Relaxed structures: Rh5Ni

The outermost plane of Ni on both faces of a (110) film of Rh5Ni was replaced by Co, Pd or Pt. The film has 24 atoms in its cell. They relaxed, at the in-plane lattice that an earlier step gave it.

A (110) film of Rh5Ni, about 8 Å thick ({100} on the underlying cubic axes), relaxed in PBEsol:
24
Lattice="11.0033 0 0 0 3.7676 0 0 0 18.6515" pbc="T T F"
Rh 5.502 0 6.546
Rh 1.698 0 6.564
Rh 9.306 0 6.564
Rh 3.612 1.884 6.551
Rh 7.391 1.884 6.551
Ni 0 1.884 6.66
Ni 0 0 8.423
Rh 3.618 0 8.36
Rh 7.385 0 8.36
Rh 1.763 1.884 8.385
Rh 5.502 1.884 8.379
Rh 9.241 1.884 8.385
Ni 0 1.884 10.228
Rh 1.763 0 10.266
Rh 5.502 0 10.272
Rh 9.241 0 10.266
Rh 3.618 1.884 10.292
Rh 7.385 1.884 10.292
Ni 0 0 11.991
Rh 3.612 0 12.101
Rh 7.391 0 12.101
Rh 1.698 1.884 12.088
Rh 5.502 1.884 12.106
Rh 9.306 1.884 12.088

A (110) film of Rh5Ni, about 8 Å thick ({100} on the underlying cubic axes), relaxed in r2SCAN:
24
Lattice="11.0033 0 0 0 3.7676 0 0 0 18.6515" pbc="T T F"
Rh 1.683 0 6.531
Rh 5.502 0 6.519
Rh 9.321 0 6.531
Rh 3.608 1.884 6.527
Rh 7.395 1.884 6.527
Ni 0 1.884 6.623
Ni 0 0 8.414
Rh 3.612 0 8.352
Rh 7.392 0 8.352
Rh 1.746 1.884 8.378
Rh 5.502 1.884 8.378
Rh 9.257 1.884 8.378
Ni 0 1.884 10.237
Rh 1.746 0 10.274
Rh 5.502 0 10.273
Rh 9.257 0 10.274
Rh 3.612 1.884 10.3
Rh 7.392 1.884 10.3
Ni 0 0 12.029
Rh 3.608 0 12.125
Rh 7.395 0 12.125
Rh 1.683 1.884 12.121
Rh 5.502 1.884 12.133
Rh 9.321 1.884 12.121

A (110) film of Rh5Ni, about 8 Å thick ({100} on the underlying cubic axes), with Co for the outermost Ni, spin-polarized, relaxed in PBEsol:
24
Lattice="11.0033 0 0 0 3.7676 0 0 0 18.5601" pbc="T T F"
Rh 1.668 0 6.506
Rh 5.502 0 6.504
Rh 9.336 0 6.506
Rh 3.616 1.884 6.497
Rh 7.387 1.884 6.497
Co 0 1.884 6.624
Rh 3.624 0 8.311
Rh 7.38 0 8.311
Rh 1.768 1.884 8.333
Rh 5.502 1.884 8.325
Rh 9.236 1.884 8.333
Ni 0 0 8.369
Rh 1.768 0 10.227
Rh 5.502 0 10.235
Rh 9.236 0 10.227
Ni 0 1.884 10.191
Rh 3.624 1.884 10.249
Rh 7.38 1.884 10.249
Co 0 0 11.936
Rh 3.616 0 12.063
Rh 7.387 0 12.063
Rh 1.668 1.884 12.054
Rh 5.502 1.884 12.056
Rh 9.336 1.884 12.054

A (110) film of Rh5Ni, about 8 Å thick ({100} on the underlying cubic axes), with Co for the outermost Ni, spin-polarized, relaxed in r2SCAN (doubtful):
24
Lattice="11.0033 0 0 0 3.7676 0 0 0 18.5601" pbc="T T F"
Rh 1.674 0 6.447
Rh 9.33 0 6.447
Rh 5.502 0 6.464
Co 0 1.884 6.544
Rh 3.636 1.884 6.453
Rh 7.367 1.884 6.453
Ni 0 0 8.331
Rh 3.615 0 8.297
Rh 7.388 0 8.297
Rh 1.751 1.884 8.316
Rh 5.502 1.884 8.315
Rh 9.253 1.884 8.316
Rh 1.751 0 10.245
Rh 5.502 0 10.245
Rh 9.253 0 10.245
Ni 0 1.884 10.229
Rh 3.615 1.884 10.263
Rh 7.388 1.884 10.263
Co 0 0 12.016
Rh 3.636 0 12.107
Rh 7.367 0 12.107
Rh 1.674 1.884 12.113
Rh 5.502 1.884 12.096
Rh 9.33 1.884 12.113

A (110) film of Rh5Ni, about 8 Å thick ({100} on the underlying cubic axes), with Pd for the outermost Ni, relaxed in PBEsol:
24
Lattice="11.0033 0 0 0 3.7676 0 0 0 18.5601" pbc="T T F"
Pd 0 1.884 6.345
Rh 1.819 0 6.502
Rh 5.502 0 6.503
Rh 9.185 0 6.502
Rh 3.626 1.884 6.504
Rh 7.378 1.884 6.504
Ni 0 0 8.339
Rh 3.63 0 8.33
Rh 7.373 0 8.33
Rh 1.754 1.884 8.345
Rh 5.502 1.884 8.335
Rh 9.249 1.884 8.345
Rh 1.754 0 10.215
Rh 5.502 0 10.225
Rh 9.249 0 10.215
Ni 0 1.884 10.221
Rh 3.63 1.884 10.23
Rh 7.373 1.884 10.23
Rh 3.626 0 12.056
Rh 7.378 0 12.056
Rh 1.819 1.884 12.058
Rh 5.502 1.884 12.058
Rh 9.185 1.884 12.058
Pd 0 0 12.215

A (110) film of Rh5Ni, about 8 Å thick ({100} on the underlying cubic axes), with Pd for the outermost Ni, relaxed in r2SCAN:
24
Lattice="11.0033 0 0 0 3.7676 0 0 0 18.5601" pbc="T T F"
Pd 0 1.884 6.264
Rh 1.822 0 6.471
Rh 5.502 0 6.479
Rh 9.181 0 6.471
Rh 3.62 1.884 6.48
Rh 7.383 1.884 6.48
Ni 0 0 8.318
Rh 3.623 0 8.326
Rh 7.38 0 8.326
Rh 1.729 1.884 8.341
Rh 5.502 1.884 8.334
Rh 9.274 1.884 8.341
Rh 1.729 0 10.22
Rh 5.502 0 10.226
Rh 9.274 0 10.22
Ni 0 1.884 10.242
Rh 3.623 1.884 10.234
Rh 7.38 1.884 10.234
Rh 3.62 0 12.08
Rh 7.383 0 12.08
Rh 1.822 1.884 12.089
Rh 5.502 1.884 12.081
Rh 9.181 1.884 12.089
Pd 0 0 12.296

A (110) film of Rh5Ni, about 8 Å thick ({100} on the underlying cubic axes), with Pt for the outermost Ni, relaxed in PBEsol:
24
Lattice="11.0033 0 0 0 3.7676 0 0 0 18.5601" pbc="T T F"
Pt 0 1.884 6.426
Rh 1.8 0 6.482
Rh 5.502 0 6.489
Rh 9.203 0 6.482
Rh 3.637 1.884 6.495
Rh 7.366 1.884 6.495
Ni 0 0 8.348
Rh 3.633 0 8.323
Rh 7.37 0 8.323
Rh 1.778 1.884 8.346
Rh 5.502 1.884 8.326
Rh 9.225 1.884 8.346
Rh 1.778 0 10.214
Rh 5.502 0 10.234
Rh 9.225 0 10.214
Ni 0 1.884 10.212
Rh 3.633 1.884 10.238
Rh 7.37 1.884 10.238
Pt 0 0 12.134
Rh 3.637 0 12.066
Rh 7.366 0 12.066
Rh 1.8 1.884 12.079
Rh 5.502 1.884 12.071
Rh 9.203 1.884 12.079

A (110) film of Rh5Ni, about 8 Å thick ({100} on the underlying cubic axes), with Pt for the outermost Ni, relaxed in r2SCAN:
24
Lattice="11.0033 0 0 0 3.7676 0 0 0 18.5601" pbc="T T F"
Rh 1.801 0 6.449
Rh 9.202 0 6.449
Pt 0 1.884 6.367
Rh 5.502 0 6.463
Rh 3.634 1.884 6.472
Rh 7.369 1.884 6.472
Ni 0 0 8.333
Rh 3.626 0 8.318
Rh 7.377 0 8.318
Rh 1.758 1.884 8.341
Rh 5.502 1.884 8.324
Rh 9.245 1.884 8.341
Rh 1.758 0 10.22
Rh 5.502 0 10.236
Rh 9.245 0 10.22
Ni 0 1.884 10.227
Rh 3.626 1.884 10.242
Rh 7.377 1.884 10.242
Rh 3.634 0 12.089
Rh 7.369 0 12.089
Rh 1.801 1.884 12.111
Rh 5.502 1.884 12.097
Rh 9.202 1.884 12.111
Pt 0 0 12.193
